TaMo2N3 (P-6m2)

TaMo2N3 was built from TaNb2N3 (P-6m2; itself made from NbN by substitution) by replacing Nb by Mo.

LDA: plane-wave DFT (GPAW), gave the structure
PET-OMat-S: machine-learned potential, relaxed for itself

Computing times, on virtual CPUs of a shared server
Method | k-points | One run
LDA (GPAW) | 15×15×5 | 3.4 min on 2 CPUs
rSCAN (VASP) | 15×15×5 | not given
PET-OMat-S | n/a | under 1 s on 1 CPU
One run is the wall time to compute the 6-atom cell from scratch, at fixed geometry with those k-points, plus any analysis of its bands, orbitals and charges, which differs between methods.

The density of states is a broadened average over interpolated bands, and can be 20% or more from the value at the Fermi level itself.

Property | LDA | PET-OMat-S
Formation energy (eV/atom) | −0.988 | −0.645
Volume per atom (Å³) | 9.93 | 10.44
Bulk modulus (GPa) | n/a | 351
Density of states at E_F (states/eV per atom) | 0.45 | n/a

It has no band gap in LDA, and the states at the Fermi level are mainly Mo d.

At 0 K, PET-OMat-S finds no imaginary vibration in a supercell of 24 atoms.

The crystal is hexagonal (P-6m2). Its primitive cell in extended XYZ format, in Å:
6
Lattice="2.8589 0 0 -1.4294 2.4758 0 0 0 8.4184" pbc="T T T"
N 0 1.651 0
N 0 1.651 2.796
N 0 1.651 5.623
Mo 1.429 0.825 1.378
Mo 1.429 0.825 7.04
Ta 1.429 0.825 4.209